Relaxed structures: CaO

Superlattices of CaO and MnO were built with (110) interfaces. Each has n planes of Ca and then n of Mn, and n was varied. Each stands free: its atoms and lattice relaxed, so the two kinds of layer share one in-plane lattice. The two pure crystals are given unstrained, in the same structure.

CaMnO2 (P4/mmm), 1 + 1 superlattice, spin-polarized, not the ground state, relaxed in r2SCAN (VASP):
{"group": "P4/mmm", "cell": {"a": 3.282, "c": 4.612}, "sites": [["Ca", "1d", 0.5, 0.5, 0.5], ["Mn", "1a", 0, 0, 0], ["O", "1b", 0, 0, 0.5], ["O", "1c", 0.5, 0.5, 0]]}

CaMnO2 (P4/mmm), 1 + 1 superlattice, spin-polarized, not the ground state, relaxed in PBEsol (VASP):
{"group": "P4/mmm", "cell": {"a": 3.26, "c": 4.566}, "sites": [["Ca", "1d", 0.5, 0.5, 0.5], ["Mn", "1a", 0, 0, 0], ["O", "1b", 0, 0, 0.5], ["O", "1c", 0.5, 0.5, 0]]}

CaMnO2 (Pmmn), 2 + 2 superlattice, spin-polarized, relaxed in r2SCAN (VASP):
{"group": "Pmmn", "origin": 2, "cell": {"a": 3.253, "b": 4.692, "c": 6.468}, "sites": [["Ca", "2a", 0.25, 0.25, 0.6356], ["Mn", "2a", 0.25, 0.25, 0.1224], ["O", "2b", 0.25, 0.75, 0.1062], ["O", "2b", 0.25, 0.75, 0.6357]]}

CaMnO2 (Pmmn), 2 + 2 superlattice, spin-polarized, relaxed in PBEsol (VASP):
{"group": "Pmmn", "origin": 2, "cell": {"a": 3.234, "b": 4.668, "c": 6.402}, "sites": [["Ca", "2a", 0.25, 0.25, 0.6369], ["Mn", "2a", 0.25, 0.25, 0.1238], ["O", "2b", 0.25, 0.75, 0.1046], ["O", "2b", 0.25, 0.75, 0.6354]]}

CaMnO2 (Pmmm), 3 + 3 superlattice, spin-polarized, relaxed in r2SCAN (VASP):
{"group": "Pmmm", "cell": {"a": 3.256, "b": 4.685, "c": 9.733}, "sites": [["Ca", "1c", 0, 0, 0.5], ["Ca", "2t", 0.5, 0.5, 0.3216], ["Mn", "1f", 0.5, 0.5, 0], ["Mn", "2q", 0, 0, 0.158], ["O", "1b", 0.5, 0, 0], ["O", "1g", 0, 0.5, 0.5], ["O", "2r", 0, 0.5, 0.1522], ["O", "2s", 0.5, 0, 0.32]]}

CaMnO2 (Pmmm), 3 + 3 superlattice, spin-polarized, relaxed in PBEsol (VASP):
{"group": "Pmmm", "cell": {"a": 3.236, "b": 4.66, "c": 9.634}, "sites": [["Ca", "1c", 0, 0, 0.5], ["Ca", "2t", 0.5, 0.5, 0.3209], ["Mn", "1f", 0.5, 0.5, 0], ["Mn", "2q", 0, 0, 0.1583], ["O", "1b", 0.5, 0, 0], ["O", "1g", 0, 0.5, 0.5], ["O", "2r", 0, 0.5, 0.1514], ["O", "2s", 0.5, 0, 0.3195]]}

CaMnO2 (Pmmn), 4 + 4 superlattice, spin-polarized, not the ground state, relaxed in r2SCAN (VASP):
{"group": "Pmmn", "origin": 2, "cell": {"a": 3.254, "b": 4.691, "c": 12.98}, "sites": [["Ca", "2a", 0.25, 0.25, 0.4329], ["Ca", "2a", 0.25, 0.25, 0.7009], ["Mn", "2a", 0.25, 0.25, 0.1774], ["Mn", "2a", 0.25, 0.25, 0.9427], ["O", "2b", 0.25, 0.75, 0.171], ["O", "2b", 0.25, 0.75, 0.4342], ["O", "2b", 0.25, 0.75, 0.7017], ["O", "2b", 0.25, 0.75, 0.9384]]}

CaMnO2 (Pmmn), 4 + 4 superlattice, spin-polarized, not the ground state, relaxed in PBEsol (VASP):
{"group": "Pmmn", "origin": 2, "cell": {"a": 3.22, "b": 4.684, "c": 12.783}, "sites": [["Ca", "2a", 0.25, 0.25, 0.4326], ["Ca", "2a", 0.25, 0.25, 0.7027], ["Mn", "2a", 0.25, 0.25, 0.1767], ["Mn", "2a", 0.25, 0.25, 0.9439], ["O", "2b", 0.25, 0.75, 0.1682], ["O", "2b", 0.25, 0.75, 0.4338], ["O", "2b", 0.25, 0.75, 0.7036], ["O", "2b", 0.25, 0.75, 0.9386]]}

MnO (Fm-3m), spin-polarized, not the ground state, relaxed in r2SCAN (VASP):
{"group": "Fm-3m", "cell": {"a": 4.452}, "sites": [["Mn", "4a", 0, 0, 0], ["O", "4b", 0, 0, 0.5]]}
